Computed properties of Rb2TlCl5 (I4mm)

This crystal was built from Cs2TlCl5 (I4mm) by replacing Cs by Rb.

The geometry is from HSE06 (VASP, 520 eV cutoff) under symmetry constraints. Values from r2SCAN (VASP) and the machine-learned potential PET-OMAD-S follow a separate relaxation.

Computing times, on virtual CPUs of a shared Intel Xeon server
Method | k-points | One run
HSE06 (VASP) | 2×2×2 | 4.9 min on 1 CPU
r2SCAN (VASP) | 4×4×4 | 3.3 min on 1 CPU
r2SCAN+D3(BJ) (VASP) | 4×4×4 | 4.5 min on 1 CPU
TM (VASP) | 4×4×4 | 9 min on 2 CPUs
B3PW91 (VASP) | 3×3×3 | 2.5 min on 8 CPUs
PET-OMAD-S | n/a | under 1 s on 1 CPU
One run is the wall time to compute the 8-atom cell from scratch, at fixed geometry with those k-points, plus any analysis of its bands, orbitals and charges, which differs between methods. Semilocal runs correct the energies, forces and stresses of HSE06 (VASP) for a coarse k-mesh, and a single run's time leaves them out.

A machine-learned potential finds that this structure, once disturbed, distorts and gains at least 26 meV per atom. Spin-orbit coupling is left out of the properties listed below, though the crystal holds Tl. Optical values are for the mean permittivity over polarisations, from direct transitions, broadened by 0.1 eV or more, and lack excitons, local fields and phonons. They have a k-mesh of their own (6×6×6), which can leave them a few per cent off. For HSE06 they come from its own bands, often on a coarser mesh. The onset of absorption is not the band gap. In tests on known crystals, it was typically 23% too low in PBEsol and 8% too low in r2SCAN, but 9% too high with the hybrid HSE06. In tests on transparent crystals, the index at 589 nm was typically 11% too high in PBEsol and 6% too high in r2SCAN, and 3 or 4% off with the hybrid HSE06. The HSE06 k-mesh is coarse, which can put its gap about 0.05 eV off.

The crystal is tetragonal (I4mm). Its primitive cell in POSCAR format:
Rb2TlCl5
1.0
0 4.7275 -5.4998
0 4.7275 5.4998
5.4998 -4.7275 0
Cl Rb Tl
5 2 1
Direct
0.0468 0.0468 0
0.9616 0.5087 0
0.9616 0.9616 0.4529
0.5087 0.9616 0
0.5087 0.5087 0.5471
0.5056 0.0056 0.5
0.0056 0.5056 0.5
0.7886 0.7886 0

Band gap (eV): HSE06 gives 3.48, r2SCAN gives 2.47
Formation energy (eV/atom): HSE06 gives −1.423, r2SCAN gives −1.566, PET-OMAD-S gives −1.376
Volume per atom (Å³): HSE06 gives 35.75, r2SCAN gives 34.27, PET-OMAD-S gives 33.28
Onset of strong absorption (10 per μm), in eV: HSE06 gives 4.17, r2SCAN gives 3.16
Reflectance at 589 nm (%): HSE06 gives 6.5, r2SCAN gives 8.9

In HSE06 the gap is indirect; the conduction edge is mainly Tl s and Cl p. Local-orbital LDA in the program SIESTA disagrees on the volume per atom, giving 30.05 Å³.

At 0 K, PBEsol in the program GPAW finds a vibration that is very soft or unstable.